Relaxed structures: BaZrNi8Sn2

A uniaxial stress strained BaZrNi8Sn2 along [100]. Positive strain is tensile. Indices refer to the conventional cell of the ordered crystal (Cmmm). On the hexagonal axes of the simpler crystal in which Ni and Sn aren't told apart, [100] is of the type <11-20>. The atoms and the rest of the lattice relaxed, so that the only stress is the imposed one.

BaZrNi8Sn2 (Cmmm), -0.75% uniaxial strain along [100], relaxed in PBE (VASP):
{"group": "Cmmm", "cell": {"a": 5.072, "b": 8.978, "c": 8.338}, "sites": [["Ba", "2a", 0, 0, 0], ["Ni", "4i", 0, 0.3153, 0], ["Ni", "4j", 0, 0.3077, 0.5], ["Ni", "8m", 0.25, 0.25, 0.2553], ["Sn", "4l", 0, 0.5, 0.2637], ["Zr", "2d", 0, 0, 0.5]]}

BaZrNi8Sn2 (Cmmm), -1.5% uniaxial strain along [100], relaxed in PBE (VASP):
{"group": "Cmmm", "cell": {"a": 5.033, "b": 9.0, "c": 8.36}, "sites": [["Ba", "2a", 0, 0, 0], ["Ni", "4i", 0, 0.3146, 0], ["Ni", "4j", 0, 0.3078, 0.5], ["Ni", "8m", 0.25, 0.25, 0.2551], ["Sn", "4l", 0, 0.5, 0.2642], ["Zr", "2d", 0, 0, 0.5]]}

BaZrNi8Sn2 (Cmmm), -2.25% uniaxial strain along [100], relaxed in PBE (VASP):
{"group": "Cmmm", "cell": {"a": 4.995, "b": 9.021, "c": 8.383}, "sites": [["Ba", "2a", 0, 0, 0], ["Ni", "4i", 0, 0.3139, 0], ["Ni", "4j", 0, 0.3078, 0.5], ["Ni", "8m", 0.25, 0.25, 0.2551], ["Sn", "4l", 0, 0.5, 0.2647], ["Zr", "2d", 0, 0, 0.5]]}

BaZrNi8Sn2 (Cmmm), -2.25% uniaxial strain along [100], other dimensions held, relaxed in PBE (VASP):
{"group": "Cmmm", "cell": {"a": 4.995, "b": 8.957, "c": 8.316}, "sites": [["Ba", "2a", 0, 0, 0], ["Ni", "4i", 0, 0.3147, 0], ["Ni", "4j", 0, 0.3082, 0.5], ["Ni", "8m", 0.25, 0.25, 0.2549], ["Sn", "4l", 0, 0.5, 0.2638], ["Zr", "2d", 0, 0, 0.5]]}
